Computed properties of CdCoSn2O6 (R3)

CdCoSn2O6 was built from CoSnO3 (R-3) by replacing 50% of the Co by Cd in an ordered pattern.

We optimised the atoms and lattice with plane-wave PBEsol in GPAW, keeping the symmetry. We then ran revTPSS (VASP) and rev-vdW-DF2 (VASP) on the result. For comparison we relaxed it with the machine-learned potential SevenNet-0.

Computing times, on virtual CPUs of a shared server
Method | k-points | One run
PBEsol (GPAW) | 8×8×8 | 7.2 min on 8 CPUs
rev-vdW-DF2 (VASP) | 8×8×8 | not given
revTPSS (VASP) | 8×8×8 | not given
SevenNet-0 | n/a | under 1 s on 1 CPU
One run is the wall time to compute the 10-atom cell from scratch, at fixed geometry with those k-points, plus any analysis of its bands, orbitals and charges, which differs between methods.

The density of states is a broadened average over interpolated bands, and can be 20% or more from the value at the Fermi level itself. PBEsol often misses the gap of magnetic compounds like this one. The spins were started parallel, and another order may lie lower.

The crystal is trigonal (R3). Its primitive cell in POSCAR format:
CdCoSn2O6
1.0
2.6988 1.5581 4.7581
-2.6988 1.5581 4.7581
0 -3.1163 4.7581
O Cd Co Sn
6 1 1 2
Direct
0.5547 0.2113 0.9821
0.2113 0.9821 0.5547
0.0694 0.447 0.7504
0.9821 0.5547 0.2113
0.7504 0.0694 0.447
0.447 0.7504 0.0694
0.6294 0.6294 0.6294
0.3596 0.3596 0.3596
0.848 0.848 0.848
0.1482 0.1482 0.1482

At 0 K, SevenNet-0 finds no imaginary vibration in a supercell of 80 atoms. Its PBEsol energy of mixing from CoSnO3 and CdSnO3 in the R-3 structure is +16 meV/atom.

Property | Method and value
Formation energy (eV/atom) | PBEsol gives −1.347
Spin moment per atom (μB) | PBEsol gives 0.30, revTPSS gives 0.30, rev-vdW-DF2 gives 0.30
Volume per atom (Å³) | PBEsol gives 12.00, SevenNet-0 gives 12.62
Bulk modulus (GPa) | SevenNet-0 gives 138
Density of states within 0.4 eV of E_F (states/eV per atom) | PBEsol gives 0.27, revTPSS gives 0.04, rev-vdW-DF2 gives 0.23

It has no band gap in PBEsol, and the states at the Fermi level are mainly Co d.